Relaxed structures: MoPt

In MoPt, every Pt atom was replaced by Al, Co, Ni or Cu. Each began in the structure of MoPt, and the atoms and the lattice relaxed within its symmetry.

MoNi (Pmma), held on the lattice of MoPt, relaxed in r2SCAN:
{"group": "Pmma", "cell": {"a": 4.476, "b": 2.729, "c": 4.954}, "sites": [["Mo", "2e", 0.25, 0, 0.8315], ["Ni", "2f", 0.25, 0.5, 0.3469]]}

MoNi (Pmma), held on the lattice of MoPt, relaxed in PBEsol:
{"group": "Pmma", "cell": {"a": 4.454, "b": 2.718, "c": 4.915}, "sites": [["Mo", "2e", 0.25, 0, 0.8298], ["Ni", "2f", 0.25, 0.5, 0.3444]]}

MoNi (Pmma), held on the lattice of MoPt, relaxed in HSE06:
{"group": "Pmma", "cell": {"a": 4.444, "b": 2.712, "c": 4.944}, "sites": [["Mo", "2e", 0.25, 0, 0.8358], ["Ni", "2f", 0.25, 0.5, 0.3497]]}
